Crystal record: Ta3Nb3Pt2 (R-3)

Ta3Nb3Pt2 was modelled from Nb3Pt (Pm-3n) by making a 2 + 2 superlattice of Nb and Ta (111) planes.

Method
r2SCAN: meta-GGA DFT (VASP), gave the structure
PBEsol: plane-wave DFT (VASP), relaxed for itself
PET-MAD-S 1.6: machine-learned potential, relaxed for itself

Computing times, on virtual CPUs of a shared Intel Xeon server
Method | k-points | One run
r2SCAN (VASP) | 5×5×5 | 4.7 min on 8 CPUs
PBEsol (VASP) | 5×5×5 | 2.7 min on 4 CPUs
TASK (VASP) | 5×5×5 | 5.6 min on 4 CPUs
PET-MAD-S 1.6 | n/a | under 1 s on 1 CPU
One run is the wall time to compute the 16-atom cell from scratch, at fixed geometry with those k-points, plus any analysis of its bands, orbitals and charges, which differs between methods.

The density of states is a broadened average over interpolated bands, and can be 20% or more from the value at the Fermi level itself.

Structure
The crystal is trigonal (R-3). Its primitive cell in POSCAR format:
Ta3Nb3Pt2
1.0
7.305 0 0
-3.6525 6.3263 0
3.6525 -2.1088 5.9718
Ta Nb Pt
6 6 4
Direct
0.1266 0.373 0.3735
0.8734 0.627 0.6265
0.373 0.8728 0.6265
0.627 0.1272 0.3735
0.1272 0.1266 0.6265
0.8728 0.8734 0.3735
0.6222 0.8772 0.8781
0.3778 0.1228 0.1219
0.8772 0.3769 0.1219
0.1228 0.6231 0.8781
0.6231 0.6222 0.1219
0.3769 0.3778 0.8781
0 0 0
0.5 0.5 0.5
0.2476 0.7524 0.2572
0.7524 0.2476 0.7428

Properties
Property | Method and value
Formation energy (eV/atom) | r2SCAN gives −0.462, PBEsol gives −0.429, PET-MAD-S 1.6 gives −0.411
Volume per atom (Å³) | r2SCAN gives 17.25, PBEsol gives 16.88, PET-MAD-S 1.6 gives 17.15
Bulk modulus (GPa) | PET-MAD-S 1.6 gives 180
Density of states within 0.4 eV of E_F (states/eV per atom) | r2SCAN gives 0.99, PBEsol gives 1.03

It has no band gap in r2SCAN, and the states at the Fermi level are mainly Nb d and Ta d.

Stability
At 0 K, PET-MAD-S 1.6 finds no imaginary vibration at the zone centre.